Relaxed structures: TlAlSSe

Biaxial strain was applied to TlAlSSe in the (0001) plane. Positive strain is tensile. The atoms and the rest of the lattice relaxed, so that the only stress is the imposed one.

TlAlSSe (R3m), relaxed in r2SCAN (VASP):
{"group": "R3m", "cell": {"a": 3.678, "c": 22.917}, "sites": [["Al", "3a", 0, 0, 0.0029], ["S", "3a", 0, 0, 0.7243], ["Se", "3a", 0, 0, 0.2736], ["Tl", "3a", 0, 0, 0.4992]]}

TlAlSSe (R3m), relaxed in optB88-vdW (CP2K):
{"group": "R3m", "cell": {"a": 3.714, "c": 23.064}, "sites": [["Al", "3a", 0, 0, 0.003], ["S", "3a", 0, 0, 0.7248], ["Se", "3a", 0, 0, 0.274], ["Tl", "3a", 0, 0, 0.4982]]}

TlAlSSe (R3m), +0.75% biaxial strain in the (0001) plane, relaxed in PBEsol (VASP):
{"group": "R3m", "cell": {"a": 3.683, "c": 22.474}, "sites": [["Al", "3a", 0, 0, 0.0031], ["S", "3a", 0, 0, 0.7256], ["Se", "3a", 0, 0, 0.2726], ["Tl", "3a", 0, 0, 0.4987]]}

TlAlSSe (R3m), +0.75% biaxial strain in the (0001) plane, relaxed in r2SCAN (VASP):
{"group": "R3m", "cell": {"a": 3.705, "c": 22.815}, "sites": [["Al", "3a", 0, 0, 0.9971], ["S", "3a", 0, 0, 0.2755], ["Se", "3a", 0, 0, 0.7263], ["Tl", "3a", 0, 0, 0.5011]]}

TlAlSSe (R3m), +0.75% biaxial strain in the (0001) plane, relaxed in optB88-vdW (CP2K):
{"group": "R3m", "cell": {"a": 3.742, "c": 22.957}, "sites": [["Al", "3a", 0, 0, 0.003], ["S", "3a", 0, 0, 0.7249], ["Se", "3a", 0, 0, 0.2741], ["Tl", "3a", 0, 0, 0.498]]}

TlAlSSe (R3m), +1.5% biaxial strain in the (0001) plane, relaxed in PBEsol (VASP):
{"group": "R3m", "cell": {"a": 3.71, "c": 22.359}, "sites": [["Al", "3a", 0, 0, 0.9969], ["S", "3a", 0, 0, 0.2743], ["Se", "3a", 0, 0, 0.7273], ["Tl", "3a", 0, 0, 0.5015]]}

TlAlSSe (R3m), +1.5% biaxial strain in the (0001) plane, relaxed in r2SCAN (VASP):
{"group": "R3m", "cell": {"a": 3.733, "c": 22.709}, "sites": [["Al", "3a", 0, 0, 0.0029], ["S", "3a", 0, 0, 0.7246], ["Se", "3a", 0, 0, 0.2739], ["Tl", "3a", 0, 0, 0.4987]]}

TlAlSSe (R3m), +1.5% biaxial strain in the (0001) plane, relaxed in optB88-vdW (CP2K):
{"group": "R3m", "cell": {"a": 3.77, "c": 22.851}, "sites": [["Al", "3a", 0, 0, 0.997], ["S", "3a", 0, 0, 0.275], ["Se", "3a", 0, 0, 0.7258], ["Tl", "3a", 0, 0, 0.5022]]}

TlAlSSe (R3m), +2.25% biaxial strain in the (0001) plane, relaxed in PBEsol (VASP):
{"group": "R3m", "cell": {"a": 3.737, "c": 22.239}, "sites": [["Al", "3a", 0, 0, 0.0031], ["S", "3a", 0, 0, 0.7258], ["Se", "3a", 0, 0, 0.2728], ["Tl", "3a", 0, 0, 0.4983]]}

TlAlSSe (R3m), +2.25% biaxial strain in the (0001) plane, relaxed in r2SCAN (VASP):
{"group": "R3m", "cell": {"a": 3.761, "c": 22.603}, "sites": [["Al", "3a", 0, 0, 0.0029], ["S", "3a", 0, 0, 0.7247], ["Se", "3a", 0, 0, 0.274], ["Tl", "3a", 0, 0, 0.4984]]}

TlAlSSe (R3m), +2.25% biaxial strain in the (0001) plane, relaxed in optB88-vdW (CP2K):
{"group": "R3m", "cell": {"a": 3.798, "c": 22.744}, "sites": [["Al", "3a", 0, 0, 0.003], ["S", "3a", 0, 0, 0.7251], ["Se", "3a", 0, 0, 0.2742], ["Tl", "3a", 0, 0, 0.4977]]}

TlAlSSe (R3m), +2.25% biaxial strain in the (0001) plane, other dimensions held, relaxed in PBEsol (VASP):
{"group": "R3m", "cell": {"a": 3.737, "c": 22.575}, "sites": [["Al", "3a", 0, 0, 0.003], ["S", "3a", 0, 0, 0.7251], ["Se", "3a", 0, 0, 0.2731], ["Tl", "3a", 0, 0, 0.4988]]}

TlAlSSe (R3m), +2.25% biaxial strain in the (0001) plane, other dimensions held, relaxed in r2SCAN (VASP):
{"group": "R3m", "cell": {"a": 3.761, "c": 22.921}, "sites": [["Al", "3a", 0, 0, 0.0028], ["S", "3a", 0, 0, 0.724], ["Se", "3a", 0, 0, 0.2743], ["Tl", "3a", 0, 0, 0.4989]]}

TlAlSSe (R3m), +2.25% biaxial strain in the (0001) plane, other dimensions held, relaxed in optB88-vdW (CP2K):
{"group": "R3m", "cell": {"a": 3.798, "c": 23.061}, "sites": [["Al", "3a", 0, 0, 0.0029], ["S", "3a", 0, 0, 0.7246], ["Se", "3a", 0, 0, 0.2747], ["Tl", "3a", 0, 0, 0.4978]]}
